Relaxed structures: ScIr2In

One point defect at a time was put into ScIr2In: In vacancy; Sc-on-In antisite. The perfect cell has 32 atoms. Its lattice was held, and the atoms relaxed.

ScIr2In (Fm-3m), relaxed in r2SCAN (our DFT code):
{"group": "Fm-3m", "cell": {"a": 6.416}, "sites": [["In", "4b", 0, 0, 0.5], ["Ir", "8c", 0.25, 0.25, 0.25], ["Sc", "4a", 0, 0, 0]]}

ScIr2In (Fm-3m), relaxed in PBEsol (our DFT code):
{"group": "Fm-3m", "cell": {"a": 6.38}, "sites": [["In", "4b", 0, 0, 0.5], ["Ir", "8c", 0.25, 0.25, 0.25], ["Sc", "4a", 0, 0, 0]]}

ScIr2In (Fm-3m), relaxed in vdW-DF3-opt2 (Quantum ESPRESSO):
{"group": "Fm-3m", "cell": {"a": 6.411}, "sites": [["In", "4b", 0, 0, 0.5], ["Ir", "8c", 0.25, 0.25, 0.25], ["Sc", "4a", 0, 0, 0]]}

ScIr2In (Fm-3m), relaxed in r2SCAN+SOC (our DFT code):
{"group": "Fm-3m", "cell": {"a": 6.418}, "sites": [["In", "4b", 0, 0, 0.5], ["Ir", "8c", 0.25, 0.25, 0.25], ["Sc", "4a", 0, 0, 0]]}

A neutral In vacancy in ScIr2In (Fm-3m), 32-atom cell, relaxed in r2SCAN (our DFT code):
{"group": "Fm-3m", "cell": {"a": 12.833}, "sites": [["In", "4a", 0, 0, 0], ["In", "24d", 0, 0.25, 0.25], ["Ir", "32f", 0.1226, 0.1226, 0.3774], ["Ir", "32f", 0.1247, 0.1247, 0.1247], ["Sc", "8c", 0.25, 0.25, 0.25], ["Sc", "24e", 0, 0, 0.254]]}

A neutral In vacancy in ScIr2In (Fm-3m), 32-atom cell, relaxed in PBEsol (our DFT code):
{"group": "Fm-3m", "cell": {"a": 12.761}, "sites": [["In", "4a", 0, 0, 0], ["In", "24d", 0, 0.25, 0.25], ["Ir", "32f", 0.1219, 0.1219, 0.3781], ["Ir", "32f", 0.1248, 0.1248, 0.1248], ["Sc", "8c", 0.25, 0.25, 0.25], ["Sc", "24e", 0, 0, 0.2535]]}

A neutral In vacancy in ScIr2In (Fm-3m), 32-atom cell, relaxed in vdW-DF3-opt2 (Quantum ESPRESSO):
{"group": "Fm-3m", "cell": {"a": 12.823}, "sites": [["In", "4a", 0, 0, 0], ["In", "24d", 0, 0.25, 0.25], ["Ir", "32f", 0.1218, 0.1218, 0.3782], ["Ir", "32f", 0.1249, 0.1249, 0.1249], ["Sc", "8c", 0.25, 0.25, 0.25], ["Sc", "24e", 0, 0, 0.2536]]}

A neutral In vacancy in ScIr2In (Fm-3m), 32-atom cell, relaxed in r2SCAN+SOC (our DFT code):
{"group": "Fm-3m", "cell": {"a": 12.837}, "sites": [["In", "4a", 0, 0, 0], ["In", "24d", 0, 0.25, 0.25], ["Ir", "32f", 0.1225, 0.1225, 0.3775], ["Ir", "32f", 0.1247, 0.1247, 0.1247], ["Sc", "8c", 0.25, 0.25, 0.25], ["Sc", "24e", 0, 0, 0.2537]]}

A neutral Sc-on-In antisite in ScIr2In (Fm-3m), 32-atom cell, relaxed in r2SCAN (our DFT code):
{"group": "Fm-3m", "cell": {"a": 12.833}, "sites": [["In", "4a", 0, 0, 0], ["In", "24d", 0, 0.25, 0.25], ["Ir", "32f", 0.123, 0.123, 0.377], ["Ir", "32f", 0.1254, 0.1254, 0.1254], ["Sc", "4b", 0, 0, 0.5], ["Sc", "8c", 0.25, 0.25, 0.25], ["Sc", "24e", 0, 0, 0.2483]]}

A neutral Sc-on-In antisite in ScIr2In (Fm-3m), 32-atom cell, relaxed in PBEsol (our DFT code):
{"group": "Fm-3m", "cell": {"a": 12.761}, "sites": [["In", "4a", 0, 0, 0], ["In", "24d", 0, 0.25, 0.25], ["Ir", "32f", 0.1229, 0.1229, 0.3771], ["Ir", "32f", 0.1254, 0.1254, 0.1254], ["Sc", "4b", 0, 0, 0.5], ["Sc", "8c", 0.25, 0.25, 0.25], ["Sc", "24e", 0, 0, 0.2483]]}

A neutral Sc-on-In antisite in ScIr2In (Fm-3m), 32-atom cell, relaxed in vdW-DF3-opt2 (Quantum ESPRESSO):
{"group": "Fm-3m", "cell": {"a": 12.823}, "sites": [["In", "4a", 0, 0, 0], ["In", "24d", 0, 0.25, 0.25], ["Ir", "32f", 0.1228, 0.1228, 0.3772], ["Ir", "32f", 0.1254, 0.1254, 0.1254], ["Sc", "4b", 0, 0, 0.5], ["Sc", "8c", 0.25, 0.25, 0.25], ["Sc", "24e", 0, 0, 0.2482]]}

A neutral Sc-on-In antisite in ScIr2In (Fm-3m), 32-atom cell, relaxed in r2SCAN+SOC (our DFT code):
{"group": "Fm-3m", "cell": {"a": 12.837}, "sites": [["In", "4a", 0, 0, 0], ["In", "24d", 0, 0.25, 0.25], ["Ir", "32f", 0.1231, 0.1231, 0.3769], ["Ir", "32f", 0.1254, 0.1254, 0.1254], ["Sc", "4b", 0, 0, 0.5], ["Sc", "8c", 0.25, 0.25, 0.25], ["Sc", "24e", 0, 0, 0.2483]]}
